Relaxed structures: Ga2AlAs3

In Ga2AlAs3, every Al atom was replaced by B, In or Sb. Each began in the structure of Ga2AlAs3, and the atoms and the lattice relaxed within its symmetry.

Ga2BAs3 (Imm2), relaxed in PBE (VASP):
{"group": "Imm2", "cell": {"a": 3.813, "b": 11.495, "c": 5.499}, "sites": [["As", "2b", 0, 0.5, 0.7023], ["As", "4d", 0, 0.1501, 0.7772], ["B", "2a", 0, 0, 0.9931], ["Ga", "4d", 0, 0.3377, 0.0001]]}

Ga2InAs3 (Imm2), relaxed in PBE (VASP):
{"group": "Imm2", "cell": {"a": 4.161, "b": 12.497, "c": 5.909}, "sites": [["As", "2b", 0, 0.5, 0.776], ["As", "4d", 0, 0.1745, 0.7377], ["Ga", "4d", 0, 0.331, 0.9994], ["In", "2a", 0, 0, 0.9997]]}

Ga2SbAs3 (Imm2), held on the lattice of Ga2AlAs3, relaxed in PBE (VASP):
{"group": "Imm2", "cell": {"a": 4.067, "b": 12.188, "c": 5.737}, "sites": [["As", "2b", 0, 0.5, 0.8016], ["As", "4d", 0, 0.1875, 0.7233], ["Ga", "4d", 0, 0.3292, 0.0068], ["Sb", "2a", 0, 0, 0.9882]]}
